Relaxed structures: TiB2

Films of TiB2 with (11-20) faces were cut to different thicknesses. Each has the bulk's composition, and bare surfaces. The in-plane lattice was held at the bulk's, and all atoms relaxed.

The (11-20) surface of TiB2 (P6/mmm), 6.0 Å film, relaxed in PBEsol:
12
Lattice="3.1849 0 0 0 5.2263 0 0 0 17.5261" pbc="T T F"
B 1.592 0.849 6.54
Ti 0 2.613 6.489
B 1.592 4.377 6.54
Ti 0 0 7.972
B 1.592 1.748 7.995
B 1.592 3.479 7.995
B 1.592 0.865 9.531
B 1.592 4.361 9.531
Ti 0 2.613 9.554
Ti 0 0 11.037
B 1.592 1.764 10.986
B 1.592 3.462 10.986

The (11-20) surface of TiB2 (P6/mmm), 6.0 Å film, relaxed in r2SCAN:
12
Lattice="3.2225 0 0 0 5.2391 0 0 0 17.5261" pbc="T T F"
B 1.611 0.849 6.535
Ti 0 2.62 6.471
B 1.611 4.39 6.535
Ti 0 0 7.965
B 1.611 1.752 7.992
B 1.611 3.487 7.992
B 1.611 0.867 9.534
B 1.611 4.372 9.534
Ti 0 2.62 9.561
B 1.611 1.771 10.992
B 1.611 3.468 10.992
Ti 0 0 11.055

The (11-20) surface of TiB2 (P6/mmm), 7.5 Å film, relaxed in PBEsol:
15
Lattice="3.1849 0 0 0 5.2263 0 0 0 19.0348" pbc="T T F"
B 1.592 0.847 6.531
Ti 0 2.613 6.488
B 1.592 4.379 6.531
Ti 0 0 7.967
B 1.592 1.747 7.989
B 1.592 3.479 7.989
B 1.592 0.874 9.517
Ti 0 2.613 9.517
B 1.592 4.352 9.517
B 1.592 1.747 11.046
B 1.592 3.479 11.046
Ti 0 0 11.068
B 1.592 0.847 12.504
Ti 0 2.613 12.547
B 1.592 4.379 12.504

The (11-20) surface of TiB2 (P6/mmm), 7.5 Å film, relaxed in r2SCAN:
15
Lattice="3.2225 0 0 0 5.2391 0 0 0 19.0348" pbc="T T F"
B 1.611 0.845 6.525
Ti 0 2.62 6.472
B 1.611 4.394 6.525
Ti 0 0 7.956
B 1.611 1.752 7.985
B 1.611 3.487 7.985
B 1.611 0.875 9.517
Ti 0 2.62 9.517
B 1.611 4.364 9.517
Ti 0 0 11.078
B 1.611 1.752 11.05
B 1.611 3.487 11.05
B 1.611 0.845 12.51
B 1.611 4.394 12.51
Ti 0 2.62 12.563

The (11-20) surface of TiB2 (P6/mmm), 9.1 Å film, relaxed in PBEsol:
18
Lattice="3.1849 0 0 0 5.2263 0 0 0 20.5435" pbc="T T F"
B 1.592 0.846 6.528
Ti 0 2.613 6.491
B 1.592 4.38 6.528
Ti 0 0 7.974
B 1.592 1.748 7.985
B 1.592 3.479 7.985
B 1.592 0.874 9.513
Ti 0 2.613 9.507
B 1.592 4.352 9.513
Ti 0 0 11.037
B 1.592 1.739 11.03
B 1.592 3.487 11.03
B 1.592 0.866 12.558
Ti 0 2.613 12.57
B 1.592 4.361 12.558
B 1.592 1.767 14.016
B 1.592 3.459 14.016
Ti 0 0 14.053

The (11-20) surface of TiB2 (P6/mmm), 9.1 Å film, relaxed in r2SCAN:
18
Lattice="3.2225 0 0 0 5.2391 0 0 0 20.5435" pbc="T T F"
B 1.611 0.844 6.52
Ti 0 2.62 6.473
B 1.611 4.395 6.52
Ti 0 0 7.959
B 1.611 1.752 7.979
B 1.611 3.487 7.979
B 1.611 0.876 9.512
Ti 0 2.62 9.503
B 1.611 4.363 9.512
Ti 0 0 11.04
B 1.611 1.744 11.031
B 1.611 3.495 11.031
B 1.611 0.868 12.565
Ti 0 2.62 12.584
B 1.611 4.372 12.565
B 1.611 1.775 14.023
B 1.611 3.464 14.023
Ti 0 0 14.071

The (11-20) surface of TiB2 (P6/mmm), 10.6 Å film, relaxed in PBEsol:
21
Lattice="3.1849 0 0 0 5.2263 0 0 0 22.0522" pbc="T T F"
B 1.592 0.843 6.523
Ti 0 2.613 6.489
B 1.592 4.383 6.523
Ti 0 0 7.988
B 1.592 1.746 7.982
B 1.592 3.48 7.982
B 1.592 0.875 9.509
Ti 0 2.613 9.516
B 1.592 4.352 9.509
Ti 0 0 11.026
B 1.592 1.74 11.026
B 1.592 3.486 11.026
B 1.592 0.875 12.543
Ti 0 2.613 12.537
B 1.592 4.352 12.543
Ti 0 0 14.064
B 1.592 1.746 14.071
B 1.592 3.48 14.071
B 1.592 0.843 15.529
B 1.592 4.383 15.529
Ti 0 2.613 15.563

The (11-20) surface of TiB2 (P6/mmm), 10.6 Å film, relaxed in r2SCAN:
21
Lattice="3.2225 0 0 0 5.2391 0 0 0 22.0522" pbc="T T F"
B 1.611 0.842 6.511
Ti 0 2.62 6.469
B 1.611 4.397 6.511
Ti 0 0 7.974
B 1.611 1.75 7.971
B 1.611 3.489 7.971
B 1.611 0.877 9.505
Ti 0 2.62 9.51
B 1.611 4.362 9.505
Ti 0 0 11.026
B 1.611 1.744 11.026
B 1.611 3.495 11.026
B 1.611 0.877 12.547
Ti 0 2.62 12.542
B 1.611 4.362 12.547
Ti 0 0 14.078
B 1.611 1.75 14.081
B 1.611 3.489 14.081
B 1.611 0.842 15.541
B 1.611 4.397 15.541
Ti 0 2.62 15.583
